Y6AsBi5 (C2/m)

This crystal was modelled from Y6AsSb5 (C2/m) by replacing Sb by Bi.

VASP relaxed the cell in r2SCAN, with PBE PAW potentials (As, Y_sv, Bi_d), a 450 eV cutoff, Gaussian smearing of 0.1 eV. That geometry also served for TM (VASP). A copy was also relaxed with PBEsol (GPAW) and the machine-learned potential SevenNet-l3i5.

Computing times, on virtual CPUs of a shared AMD EPYC server
Method | k-points | One run
r2SCAN (VASP) | 5×5×5 | not given
r2SCAN (GPAW) | 5×5×5 | 14 min on 8 CPUs
PBEsol (GPAW) | 5×5×5 | 5.4 min on 8 CPUs
TM (VASP) | 5×5×5 | not given
SevenNet-l3i5 | n/a | under 1 s on 1 CPU
One run is the wall time to compute the 12-atom cell from scratch, at fixed geometry with those k-points, plus any analysis of its bands, orbitals and charges, which differs between methods.

TM is Tao and Mo's meta-GGA, which comes from an expansion of the density matrix. The density of states is a broadened average over interpolated bands, and can be 20% or more from the value at the Fermi level itself.

The crystal is monoclinic (C2/m). Its primitive cell in POSCAR format:
Y6AsBi5
1.0
3.8245 -6.6148 0.0003
3.8245 6.6148 0.0003
-2.5486 0 7.2026
As Y Bi
1 6 5
Direct
0.5 0.5 0.5
0.263 0.263 0.7453
0.737 0.737 0.2547
0.899 0.58 0.7407
0.101 0.42 0.2593
0.42 0.101 0.2593
0.58 0.899 0.7407
0 0 0
0.6715 0.3285 0
0.3285 0.6715 0
0.8342 0.1658 0.5
0.1658 0.8342 0.5

At 0 K, SevenNet-l3i5 finds no imaginary vibration at the zone centre.

Property | r2SCAN | PBEsol | SevenNet-l3i5 | TM
Formation energy (eV/atom) | −1.242 | −1.060 | −0.988 | n/a
Volume per atom (Å³) | 30.37 | 29.14 | 30.71 | n/a
Bulk modulus (GPa) | n/a | n/a | 53 | n/a
Density of states within 0.4 eV of E_F (states/eV per atom) | 0.13 | 0.19 | n/a | 0.18

It has no band gap in r2SCAN, and the states at the Fermi level are mainly Y d and Bi p.